Relaxed structures: SnS2

In SnS2, every Sn atom was replaced by Si, Ge, Nb or W. Each began in the structure of SnS2, and the atoms and the lattice relaxed within its symmetry.

GeS2 (P42/mnm), unstable to distortion according to a learned potential, relaxed in PBEsol (VASP):
{"group": "P4_2/mnm", "cell": {"a": 5.788, "c": 3.49}, "sites": [["Ge", "2a", 0, 0, 0], ["S", "4f", 0.1916, 0.8084, 0.5]]}

NbS2 (P42/mnm), relaxed in PBEsol (VASP):
{"group": "P4_2/mnm", "cell": {"a": 6.003, "c": 3.29}, "sites": [["Nb", "2a", 0, 0, 0], ["S", "4f", 0.2074, 0.7926, 0.5]]}

WS2 (P42/mnm), unstable to distortion according to a learned potential, relaxed in PBEsol (VASP):
{"group": "P4_2/mnm", "cell": {"a": 5.838, "c": 3.167}, "sites": [["S", "4f", 0.2148, 0.7852, 0.5], ["W", "2a", 0, 0, 0]]}

WS2 (P42/mnm), held on the lattice of SnS2, relaxed in PBEsol (VASP):
{"group": "P4_2/mnm", "cell": {"a": 6.078, "c": 3.776}, "sites": [["S", "4f", 0.1931, 0.8069, 0.5], ["W", "2a", 0, 0, 0]]}
